Cubic Co5O8 from first principles

The starting structure is Materials Project mp-761471.

Structure relaxed by PBEsol in the program GPAW. Also run on that structure: r2SCAN (VASP).

Computing times, on virtual CPUs of a shared server
Method | k-points | Work | Runs | Total CPU time
r2SCAN (VASP) | 7×7×7 | 2 cells of 13 atoms, fixed geometry | 6 | 6.4 h
This crystal was computed as one of a series. A total includes any relaxation, mostly from another method's geometry, and further runs for band edges, spin states, other properties or references, whose cells and meshes can differ.

PBEsol often misses the gap of magnetic compounds like this one. Bulk Co5O8 was computed with parallel spins. At its relaxed geometry under PBEsol, the lower of two antiparallel starts ends within 15 meV per magnetic atom, so the true order is left open.

The crystal is cubic (F-43m). Its primitive cell in extended XYZ format, in Å:
13
Lattice="-2.8136 2.8136 3.9791 2.8136 2.8136 3.9791 0 5.6273 0" pbc="T T T"
O 0 1.281 0.906
O 0 4.347 0.906
O 1.533 2.814 3.073
O -1.533 2.814 3.073
O 1.582 5.627 2.861
O -1.582 5.627 2.861
O 0 4.045 5.098
O 0 7.209 5.098
Co 0 9.824 6.946
Co 0 7.058 6.946
Co 0 2.814 1.99
Co 1.383 8.441 4.991
Co -1.383 8.441 4.991

Method | Formation energy (eV/atom) | Spin moment per atom (μB) | Volume per atom (Å³)
PBEsol | −1.023 | 0.38 | 9.69
r2SCAN | n/a | 0.15 | n/a

It has no band gap in PBEsol, and the states at the Fermi level are mainly Co d.